Relaxed structures: Zr4GeC2As

The outermost plane of Zr on both faces of a (11-20) film of Zr4GeC2As was replaced by Sc, Ti or Hf. The film has 40 atoms in its cell. They relaxed, at the in-plane lattice that an earlier step gave it.

A (11-20) film of Zr4GeC2As, about 8 Å thick, relaxed in PBEsol:
40
Lattice="13.1161 0 0 0 5.8291 0 0 0 19.731" pbc="T T F"
As 6.558 1.257 6.194
Zr 2.197 0.852 6.604
Zr 10.92 0.852 6.604
Zr 4.56 3.014 6.552
Zr 8.556 3.014 6.552
C 3.376 4.857 6.693
C 9.741 4.857 6.693
Ge 0 2.441 6.97
Ge 0 0.011 8.107
Zr 4.709 0.041 8.136
Zr 8.407 0.041 8.136
C 3.41 1.956 8.131
C 9.706 1.956 8.131
As 6.558 3.883 8.076
Zr 2.098 3.913 8.197
Zr 11.018 3.913 8.197
Zr 2.157 0.978 9.865
As 6.558 1.015 9.865
Zr 10.959 0.978 9.865
Ge 0 2.859 9.865
Zr 4.635 2.944 9.865
Zr 8.481 2.944 9.865
C 3.399 4.887 9.865
C 9.717 4.887 9.865
Zr 2.098 3.913 11.534
Zr 11.018 3.913 11.534
Ge 0 0.011 11.624
Zr 4.709 0.041 11.595
Zr 8.407 0.041 11.595
C 3.41 1.956 11.6
C 9.706 1.956 11.6
As 6.558 3.883 11.655
Ge 0 2.441 12.761
C 3.376 4.857 13.038
C 9.741 4.857 13.038
Zr 2.197 0.852 13.127
Zr 10.92 0.852 13.127
Zr 4.56 3.014 13.179
Zr 8.556 3.014 13.179
As 6.558 1.257 13.537

A (11-20) film of Zr4GeC2As, about 8 Å thick, relaxed in r2SCAN:
40
Lattice="13.1161 0 0 0 5.8291 0 0 0 19.731" pbc="T T F"
As 6.558 1.232 6.05
Zr 2.201 0.855 6.543
Zr 10.915 0.855 6.543
Zr 4.576 3.015 6.494
Zr 8.54 3.015 6.494
C 3.379 4.853 6.657
C 9.738 4.853 6.657
Ge 0 2.447 6.888
Ge 0 0.033 8.04
As 6.558 3.885 8.04
Zr 4.716 0.044 8.106
Zr 8.4 0.044 8.106
C 3.42 1.957 8.1
C 9.696 1.957 8.1
Zr 2.089 3.916 8.166
Zr 11.028 3.916 8.166
Zr 2.153 0.978 9.865
As 6.558 1.005 9.865
Zr 10.963 0.978 9.865
Ge 0 2.842 9.865
Zr 4.646 2.941 9.865
Zr 8.47 2.941 9.865
C 3.396 4.885 9.865
C 9.72 4.885 9.865
Zr 4.716 0.044 11.625
Zr 8.4 0.044 11.625
C 3.42 1.957 11.631
C 9.696 1.957 11.631
Zr 2.089 3.916 11.565
Zr 11.028 3.916 11.565
Ge 0 0.033 11.691
As 6.558 3.885 11.691
Ge 0 2.447 12.843
C 3.379 4.853 13.074
C 9.738 4.853 13.074
Zr 2.201 0.855 13.187
Zr 10.915 0.855 13.187
Zr 4.576 3.015 13.237
Zr 8.54 3.015 13.237
As 6.558 1.232 13.681

A (11-20) film of Zr4GeC2As, about 8 Å thick, with Sc for the outermost Zr, relaxed in PBEsol:
40
Lattice="13.1161 0 0 0 5.8291 0 0 0 20.344" pbc="T T F"
As 6.558 1.31 6.541
Sc 4.609 3.053 6.846
Sc 8.508 3.053 6.846
Sc 2.144 0.804 6.945
Sc 10.972 0.804 6.945
C 3.378 4.877 7.014
C 9.738 4.877 7.014
Ge 0 2.274 7.685
Zr 4.685 0.06 8.42
Zr 8.431 0.06 8.42
C 3.421 1.96 8.424
C 9.695 1.96 8.424
As 6.558 3.897 8.4
Zr 2.157 3.901 8.492
Zr 10.959 3.901 8.492
Ge 0 5.69 8.471
Zr 2.066 1.01 10.172
As 6.558 0.999 10.172
Zr 11.051 1.01 10.172
Zr 4.634 2.936 10.172
Zr 8.482 2.936 10.172
Ge 0 3.215 10.172
C 3.409 4.902 10.172
C 9.707 4.902 10.172
Zr 4.685 0.06 11.924
Zr 8.431 0.06 11.924
C 3.421 1.96 11.92
C 9.695 1.96 11.92
Zr 2.157 3.901 11.852
As 6.558 3.897 11.944
Zr 10.959 3.901 11.852
Ge 0 5.69 11.873
Ge 0 2.274 12.659
C 3.378 4.877 13.33
C 9.738 4.877 13.33
Sc 2.144 0.804 13.399
Sc 10.972 0.804 13.399
Sc 4.609 3.053 13.498
Sc 8.508 3.053 13.498
As 6.558 1.31 13.803

A (11-20) film of Zr4GeC2As, about 8 Å thick, with Sc for the outermost Zr, relaxed in r2SCAN:
40
Lattice="13.1161 0 0 0 5.8291 0 0 0 20.344" pbc="T T F"
As 6.558 1.245 6.349
Sc 4.665 3.055 6.794
Sc 8.451 3.055 6.794
Sc 2.154 0.804 6.88
Sc 10.963 0.804 6.88
C 3.381 4.872 6.987
C 9.735 4.872 6.987
Ge 0 2.291 7.583
Zr 4.705 0.072 8.375
Zr 8.411 0.072 8.375
C 3.443 1.966 8.402
C 9.673 1.966 8.402
As 6.558 3.921 8.379
Ge 0 5.72 8.417
Zr 2.152 3.897 8.463
Zr 10.964 3.897 8.463
Zr 2.043 1.003 10.172
As 6.558 1.006 10.172
Zr 11.073 1.003 10.172
Zr 4.658 2.944 10.172
Zr 8.458 2.944 10.172
Ge 0 3.145 10.172
C 3.409 4.901 10.172
C 9.707 4.901 10.172
C 3.443 1.966 11.942
C 9.673 1.966 11.942
Zr 2.152 3.897 11.881
Zr 10.964 3.897 11.881
Ge 0 5.72 11.927
Zr 4.705 0.072 11.969
Zr 8.411 0.072 11.969
As 6.558 3.921 11.965
Ge 0 2.291 12.761
C 3.381 4.872 13.357
C 9.735 4.872 13.357
Sc 2.154 0.804 13.464
Sc 10.963 0.804 13.464
Sc 4.665 3.055 13.55
Sc 8.451 3.055 13.55
As 6.558 1.245 13.995

A (11-20) film of Zr4GeC2As, about 8 Å thick, with Ti for the outermost Zr, spin-polarized, relaxed in PBEsol:
40
Lattice="13.1161 0 0 0 5.8291 0 0 0 20.344" pbc="T T F"
As 6.558 1.731 6.662
Ti 4.369 3.071 7.008
Ti 8.747 3.071 7.008
C 3.332 4.862 7.026
C 9.784 4.862 7.026
Ti 2.234 0.817 7.125
Ti 10.882 0.817 7.125
Ge 0 2.275 7.258
As 6.558 3.803 8.286
Zr 4.692 0.015 8.444
Zr 8.424 0.015 8.444
Ge 0 5.794 8.386
C 3.383 1.94 8.454
C 9.733 1.94 8.454
Zr 2.048 3.889 8.511
Zr 11.068 3.889 8.511
Zr 2.13 0.949 10.172
Zr 10.986 0.949 10.172
As 6.558 0.977 10.172
Ge 0 2.825 10.172
Zr 4.623 2.928 10.172
Zr 8.493 2.928 10.172
C 3.394 4.866 10.172
C 9.722 4.866 10.172
Zr 2.048 3.889 11.833
Zr 11.068 3.889 11.833
Zr 4.692 0.015 11.9
Zr 8.424 0.015 11.9
C 3.383 1.94 11.89
C 9.733 1.94 11.89
Ge 0 5.794 11.958
As 6.558 3.803 12.058
Ge 0 2.275 13.086
Ti 2.234 0.817 13.219
Ti 10.882 0.817 13.219
Ti 4.369 3.071 13.336
Ti 8.747 3.071 13.336
C 3.332 4.862 13.318
C 9.784 4.862 13.318
As 6.558 1.731 13.682

A (11-20) film of Zr4GeC2As, about 8 Å thick, with Ti for the outermost Zr, spin-polarized, relaxed in r2SCAN (doubtful):
40
Lattice="13.1161 0 0 0 5.8291 0 0 0 20.344" pbc="T T F"
As 6.558 1.767 6.571
Ti 4.324 3.053 6.939
Ti 8.792 3.053 6.939
C 3.319 4.86 6.987
C 9.798 4.86 6.987
Ti 2.247 0.845 7.056
Ti 10.869 0.845 7.056
Ge 0 2.282 7.157
As 6.558 3.77 8.227
Ge 0 0.007 8.317
Zr 4.686 0 8.414
Zr 8.43 0 8.414
C 3.376 1.938 8.437
C 9.74 1.938 8.437
Zr 2.019 3.896 8.483
Zr 11.097 3.896 8.483
Zr 2.117 0.943 10.172
As 6.558 0.937 10.172
Zr 10.999 0.943 10.172
Ge 0 2.817 10.172
Zr 4.625 2.916 10.172
Zr 8.491 2.916 10.172
C 3.383 4.858 10.172
C 9.733 4.858 10.172
Zr 4.686 0 11.93
Zr 8.43 0 11.93
C 3.376 1.938 11.907
C 9.74 1.938 11.907
Zr 2.019 3.896 11.862
Zr 11.097 3.896 11.862
Ge 0 0.007 12.027
As 6.558 3.77 12.117
Ge 0 2.282 13.187
Ti 2.247 0.845 13.288
Ti 10.869 0.845 13.288
Ti 4.324 3.053 13.405
Ti 8.792 3.053 13.405
C 3.319 4.86 13.357
C 9.798 4.86 13.357
As 6.558 1.767 13.773

A (11-20) film of Zr4GeC2As, about 8 Å thick, with Hf for the outermost Zr, relaxed in PBEsol:
40
Lattice="13.1161 0 0 0 5.8291 0 0 0 20.344" pbc="T T F"
As 6.558 1.331 6.496
Hf 4.529 3.012 6.887
Hf 8.587 3.012 6.887
Hf 2.212 0.851 6.953
Hf 10.904 0.851 6.953
C 3.379 4.857 6.988
C 9.737 4.857 6.988
Ge 0 2.423 7.237
Ge 0 0.009 8.404
Zr 4.713 0.032 8.446
Zr 8.404 0.032 8.446
C 3.407 1.952 8.434
C 9.709 1.952 8.434
As 6.558 3.873 8.369
Zr 2.088 3.915 8.502
Zr 11.028 3.915 8.502
Zr 2.154 0.97 10.172
As 6.558 1.01 10.172
Zr 10.962 0.97 10.172
Ge 0 2.853 10.172
Zr 4.63 2.946 10.172
Zr 8.486 2.946 10.172
C 3.397 4.884 10.172
C 9.719 4.884 10.172
Zr 2.088 3.915 11.842
Zr 11.028 3.915 11.842
Ge 0 0.009 11.94
Zr 4.713 0.032 11.898
Zr 8.404 0.032 11.898
C 3.407 1.952 11.91
C 9.709 1.952 11.91
As 6.558 3.873 11.975
Ge 0 2.423 13.107
Hf 2.212 0.851 13.391
Hf 10.904 0.851 13.391
C 3.379 4.857 13.356
C 9.737 4.857 13.356
Hf 4.529 3.012 13.457
Hf 8.587 3.012 13.457
As 6.558 1.331 13.848

A (11-20) film of Zr4GeC2As, about 8 Å thick, with Hf for the outermost Zr, relaxed in r2SCAN:
40
Lattice="13.1161 0 0 0 5.8291 0 0 0 20.344" pbc="T T F"
As 6.558 1.316 6.351
Hf 4.55 3.015 6.837
Hf 8.566 3.015 6.837
Hf 2.22 0.854 6.898
Hf 10.896 0.854 6.898
C 3.385 4.854 6.954
C 9.731 4.854 6.954
Ge 0 2.419 7.149
Ge 0 0.027 8.328
As 6.558 3.879 8.336
Zr 4.718 0.035 8.421
Zr 8.398 0.035 8.421
C 3.418 1.953 8.398
C 9.698 1.953 8.398
Zr 2.076 3.916 8.47
Zr 11.04 3.916 8.47
Zr 2.149 0.969 10.172
As 6.558 1.005 10.172
Zr 10.967 0.969 10.172
Ge 0 2.828 10.172
Zr 4.638 2.943 10.172
Zr 8.478 2.943 10.172
C 3.392 4.881 10.172
C 9.724 4.881 10.172
Zr 4.718 0.035 11.923
Zr 8.398 0.035 11.923
C 3.418 1.953 11.946
C 9.698 1.953 11.946
Zr 2.076 3.916 11.874
Zr 11.04 3.916 11.874
Ge 0 0.027 12.016
As 6.558 3.879 12.008
Ge 0 2.419 13.195
Hf 2.22 0.854 13.446
Hf 10.896 0.854 13.446
C 3.385 4.854 13.39
C 9.731 4.854 13.39
Hf 4.55 3.015 13.507
Hf 8.566 3.015 13.507
As 6.558 1.316 13.993
